Relaxed structures: Au2Al

In Au2Al, a fraction x of the Au atoms was replaced by Ag. Every composition used one cell of 6 atoms with 4 of these sites, and the atoms and the lattice relaxed.

Au2Al (Fmmm), relaxed in PBEsol (VASP) (doubtful):
{"group": "Fmmm", "cell": {"a": 4.701, "b": 4.707, "c": 8.744}, "sites": [["Al", "4a", 0, 0, 0], ["Au", "8i", 0, 0, 0.3432]]}

Au2Al (Fmmm), relaxed in GAM (VASP):
{"group": "Fmmm", "cell": {"a": 4.675, "b": 4.682, "c": 9.348}, "sites": [["Al", "4a", 0, 0, 0], ["Au", "8i", 0, 0, 0.3453]]}

Au2Al (Fmmm), relaxed in r2SCAN (GPAW):
{"group": "Fmmm", "cell": {"a": 4.713, "b": 4.727, "c": 8.913}, "sites": [["Al", "4a", 0, 0, 0], ["Au", "8i", 0, 0, 0.3445]]}

AgAu3Al2 (Amm2), unstable to distortion according to a learned potential, relaxed in PBEsol (VASP):
{"group": "Amm2", "cell": {"a": 4.674, "b": 4.67, "c": 8.837}, "sites": [["Ag", "2a", 0, 0, 0.6637], ["Al", "2a", 0, 0, 0.9991], ["Al", "2b", 0.5, 0, 0.4952], ["Au", "2a", 0, 0, 0.3502], ["Au", "2b", 0.5, 0, 0.1527], ["Au", "2b", 0.5, 0, 0.839]]}

AgAu3Al2 (Amm2), unstable to distortion according to a learned potential, relaxed in GAM (VASP) (doubtful: it relaxed to a cell whose proportions differ from the given one's by over 8%):
{"group": "Amm2", "cell": {"a": 4.615, "b": 4.612, "c": 9.634}, "sites": [["Ag", "2a", 0, 0, 0.6596], ["Al", "2a", 0, 0, 0.9985], ["Al", "2b", 0.5, 0, 0.497], ["Au", "2a", 0, 0, 0.3486], ["Au", "2b", 0.5, 0, 0.1527], ["Au", "2b", 0.5, 0, 0.8436]]}

AgAu3Al2 (Amm2), unstable to distortion according to a learned potential, relaxed in r2SCAN (GPAW):
{"group": "Amm2", "cell": {"a": 4.684, "b": 4.689, "c": 9.017}, "sites": [["Ag", "2a", 0, 0, 0.3363], ["Al", "2a", 0, 0, 0.0017], ["Al", "2b", 0.5, 0, 0.5052], ["Au", "2a", 0, 0, 0.6474], ["Au", "2b", 0.5, 0, 0.1605], ["Au", "2b", 0.5, 0, 0.849]]}

AgAuAl (started in Fmm2), relaxed in GAM (VASP) (doubtful: it relaxed to a cell whose proportions differ from the given one's by over 8%):
{"group": "I4mm", "cell": {"a": 3.261, "c": 9.678}, "sites": [["Ag", "2a", 0, 0, 0.6583], ["Al", "2a", 0, 0, 0.9957], ["Au", "2a", 0, 0, 0.346]]}

Ag3AuAl2 (Amm2), relaxed in r2SCAN (GPAW):
{"group": "Amm2", "cell": {"a": 4.633, "b": 4.626, "c": 9.186}, "sites": [["Ag", "2a", 0, 0, 0.6628], ["Ag", "2b", 0.5, 0, 0.1546], ["Ag", "2b", 0.5, 0, 0.8392], ["Al", "2a", 0, 0, 0.9976], ["Al", "2b", 0.5, 0, 0.4958], ["Au", "2a", 0, 0, 0.3501]]}

Ag2Al (Fmmm), relaxed in PBEsol (VASP) (doubtful):
{"group": "Fmmm", "cell": {"a": 4.597, "b": 4.603, "c": 9.058}, "sites": [["Ag", "8i", 0, 0, 0.3413], ["Al", "4a", 0, 0, 0]]}

Ag2Al (Fmmm), relaxed in r2SCAN (GPAW):
{"group": "Fmmm", "cell": {"a": 4.553, "b": 4.553, "c": 9.497}, "sites": [["Ag", "8i", 0, 0, 0.3423], ["Al", "4a", 0, 0, 0]]}
